Relaxed structures: GeSe2

In GeSe2, a fraction x of the Ge atoms was replaced by Si. Every composition used one cell of 18 atoms with 6 of these sites, and the atoms and the lattice relaxed.

SiSe2 (Fdd2), relaxed in PBE (VASP):
{"group": "Fdd2", "cell": {"a": 11.266, "b": 23.48, "c": 8.61}, "sites": [["Se", "16b", 0.0417, 0.0718, 0.1554], ["Se", "16b", 0.0834, 0.226, 0.0869], ["Se", "16b", 0.0914, 0.1288, 0.7395], ["Si", "8a", 0, 0, 0.9791], ["Si", "16b", 0.1113, 0.3868, 0.2506]]}
